Relaxed structures: Ru2Cl5I

In Ru2Cl5I, one Ru atom in 8 was replaced by Mn, Sn or Pt. All runs used one cell of 32 atoms, in which the atoms and the lattice relaxed.

Ru2Cl5I (Amm2), relaxed in r2SCAN+rVV10:
{"group": "Amm2", "cell": {"a": 5.676, "b": 10.622, "c": 6.421}, "sites": [["Cl", "2b", 0.5, 0, 0.6994], ["Cl", "4d", 0, 0.1541, 0.8543], ["Cl", "4e", 0.5, 0.1568, 0.1372], ["I", "2a", 0, 0, 0.3446], ["Ru", "4c", 0.2498, 0, 0.0003]]}

Mn substituting for Ru in Ru2Cl5I (Amm2), 1 in 8, spin-polarized, relaxed in r2SCAN+rVV10:
32
Lattice="5.751 0 -6.4346 5.7369 0 6.4196 0 -10.6382 0" pbc="T T T"
I 5.781 0 -4.178
Cl 5.738 -6.939 -4.149
Cl 5.738 -3.699 -4.149
Ru 4.29 -5.319 -3.221
Ru 7.186 -5.319 -3.222
Cl 2.859 -6.976 -2.345
Cl 8.615 -6.976 -2.343
Cl 2.859 -3.662 -2.345
Cl 8.615 -3.662 -2.343
Cl 2.831 0 -1.923
Cl 8.759 0 -1.944
I 5.738 -5.319 -1.031
Cl 5.633 -9.009 -0.923
Cl 5.633 -1.629 -0.923
Mn 7.237 0 -0.088
Ru 1.407 0 0.022
Ru 4.216 0 0.023
Ru 10.206 0 -0.022
Cl 2.81 -8.959 0.913
Cl 8.741 -8.99 0.853
Cl 2.81 -1.68 0.913
Cl 8.741 -1.648 0.853
Cl 2.863 -5.319 1.28
Cl 8.589 -5.319 1.278
I 5.67 0 2.191
Cl 5.725 -6.955 2.276
Cl 5.725 -3.683 2.276
Ru 4.295 -5.319 3.206
Ru 7.158 -5.319 3.202
I 5.73 -5.319 5.406
Cl 5.803 -8.973 5.462
Cl 5.803 -1.665 5.462

Mn substituting for Ru in Ru2Cl5I (Amm2), 1 in 8, spin-polarized, relaxed in rVV10 (doubtful):
32
Lattice="5.8017 0 -6.4205 5.8257 0 6.4397 0 -10.5716 0" pbc="T T T"
Cl 5.798 -6.938 -4.153
Cl 5.798 -3.634 -4.153
I 5.842 0 -4.152
Ru 4.33 -5.286 -3.219
Ru 7.251 -5.286 -3.2
Cl 2.89 -6.98 -2.335
Cl 8.697 -6.966 -2.294
Cl 2.89 -3.591 -2.335
Cl 8.697 -3.605 -2.294
Cl 2.888 0 -1.989
Cl 8.812 0 -1.938
I 5.775 -5.286 -0.973
Cl 5.786 -8.953 -0.888
Cl 5.786 -1.619 -0.888
Ru 1.483 0 0.013
Ru 4.26 0 0.026
Mn 7.312 0 -0.021
Ru 10.279 0 0.011
Cl 8.764 -8.927 0.887
Cl 2.872 -8.849 0.923
Cl 2.872 -1.723 0.923
Cl 8.764 -1.644 0.887
Cl 8.711 -5.286 1.248
Cl 2.904 -5.286 1.255
I 5.749 0 2.244
Cl 5.805 -6.939 2.285
Cl 5.805 -3.633 2.285
Ru 4.346 -5.286 3.227
Ru 7.272 -5.286 3.22
Cl 5.893 -8.901 5.479
I 5.815 -5.286 5.457
Cl 5.893 -1.67 5.479

Sn substituting for Ru in Ru2Cl5I (Amm2), 1 in 8, relaxed in r2SCAN+rVV10:
32
Lattice="5.8193 0 -6.4674 5.8044 0 6.4541 0 -10.7258 0" pbc="T T T"
Cl 5.813 -6.986 -4.168
Cl 5.813 -3.74 -4.168
I 5.899 0 -4.239
Ru 4.36 -5.363 -3.239
Ru 7.265 -5.363 -3.242
Cl 2.916 -7.014 -2.359
Cl 8.716 -7.01 -2.36
Cl 2.916 -3.712 -2.359
Cl 8.716 -3.715 -2.36
Cl 2.841 0 -1.985
Cl 8.792 0 -1.926
I 5.813 -5.363 -1.039
Cl 5.69 -9.082 -0.928
Cl 5.69 -1.644 -0.928
Ru 1.467 0 -0.015
Ru 4.149 0 -0.014
Sn 7.274 0 0.027
Ru 10.373 0 -0.026
Cl 2.828 -9.022 0.875
Cl 8.874 -9.048 0.873
Cl 2.828 -1.704 0.875
Cl 8.874 -1.678 0.873
Cl 2.904 -5.363 1.31
Cl 8.708 -5.363 1.298
I 5.634 0 2.246
Cl 5.808 -6.989 2.308
Cl 5.808 -3.736 2.308
Ru 4.352 -5.363 3.228
Ru 7.268 -5.363 3.224
I 5.814 -5.363 5.419
Cl 5.888 -9.063 5.496
Cl 5.888 -1.663 5.496

Sn substituting for Ru in Ru2Cl5I (Amm2), 1 in 8, relaxed in rVV10:
32
Lattice="6.0018 0 -6.4331 5.9827 0 6.4166 0 -10.6007 0" pbc="T T T"
Cl 5.988 -6.93 -4.16
Cl 5.988 -3.67 -4.16
I 6.128 0 -4.158
Ru 4.482 -5.3 -3.22
Ru 7.49 -5.3 -3.224
Cl 3.001 -6.962 -2.327
Cl 8.984 -6.958 -2.333
Cl 3.001 -3.638 -2.327
Cl 8.984 -3.643 -2.333
Cl 2.892 0 -2.024
Cl 9.241 0 -1.984
Cl 5.712 -8.918 -0.964
I 5.989 -5.3 -1.009
Cl 5.712 -1.683 -0.964
Ru 1.515 0 -0.01
Ru 4.25 0 -0.024
Sn 7.522 0 0.004
Ru 10.729 0 -0.008
Cl 2.894 -8.872 0.891
Cl 9.285 -8.881 0.905
Cl 2.894 -1.729 0.891
Cl 9.285 -1.72 0.905
Cl 2.989 -5.3 1.262
Cl 8.967 -5.3 1.25
Cl 5.986 -6.935 2.278
Cl 5.986 -3.666 2.278
I 5.707 0 2.265
Ru 4.48 -5.3 3.208
Ru 7.493 -5.3 3.207
I 5.986 -5.3 5.418
Cl 6.095 -8.915 5.455
Cl 6.095 -1.685 5.455

Pt substituting for Ru in Ru2Cl5I (Amm2), 1 in 8, relaxed in r2SCAN+rVV10:
32
Lattice="5.7225 0 -6.4013 5.7686 0 6.4291 0 -10.6796 0" pbc="T T T"
I 5.773 0 -4.168
Cl 5.723 -6.974 -4.125
Cl 5.723 -3.706 -4.125
Ru 4.283 -5.34 -3.208
Ru 7.151 -5.34 -3.186
Cl 2.852 -7.006 -2.34
Cl 8.585 -6.992 -2.295
Cl 2.852 -3.674 -2.34
Cl 8.585 -3.688 -2.295
Cl 2.85 0 -1.959
Cl 8.719 0 -1.909
I 5.699 -5.34 -0.99
Cl 5.703 -9.082 -0.845
Cl 5.703 -1.598 -0.845
Ru 1.455 0 0
Ru 4.139 0 0.035
Pt 7.207 0 0.018
Ru 10.223 0 -0.005
Cl 8.692 -9.073 0.873
Cl 2.807 -8.972 0.914
Cl 2.807 -1.707 0.914
Cl 8.692 -1.606 0.873
Cl 2.877 -5.34 1.299
Cl 8.615 -5.34 1.292
I 5.699 0 2.184
Cl 5.744 -6.975 2.304
Cl 5.744 -3.705 2.304
Ru 4.307 -5.34 3.227
Ru 7.184 -5.34 3.221
I 5.752 -5.34 5.423
Cl 5.856 -9.02 5.453
Cl 5.856 -1.66 5.453

Pt substituting for Ru in Ru2Cl5I (Amm2), 1 in 8, relaxed in rVV10:
32
Lattice="5.7919 0 -6.358 5.9241 0 6.4622 0 -10.5784 0" pbc="T T T"
Cl 5.825 -6.938 -4.103
Cl 5.825 -3.64 -4.103
I 5.817 0 -4.084
Ru 4.341 -5.289 -3.182
Ru 7.284 -5.289 -3.143
Cl 2.889 -6.98 -2.308
Cl 2.889 -3.599 -2.308
Cl 8.732 -6.964 -2.23
Cl 8.732 -3.614 -2.23
Cl 2.901 0 -1.962
Cl 9.053 0 -1.967
I 5.784 -5.289 -0.931
Cl 5.806 -8.954 -0.812
Cl 5.806 -1.624 -0.812
Ru 1.485 0 0.032
Ru 4.224 0 0.08
Pt 7.326 0 0.073
Ru 10.406 0 0.068
Cl 8.84 -8.946 0.928
Cl 2.856 -8.843 0.948
Cl 2.856 -1.735 0.948
Cl 8.84 -1.632 0.928
Cl 2.97 -5.289 1.266
Cl 8.821 -5.289 1.3
Cl 5.893 -6.937 2.32
Cl 5.893 -3.641 2.32
I 5.671 0 2.332
Ru 4.41 -5.289 3.244
Ru 7.364 -5.289 3.26
Cl 6.022 -8.893 5.512
I 5.878 -5.289 5.476
Cl 6.022 -1.685 5.512
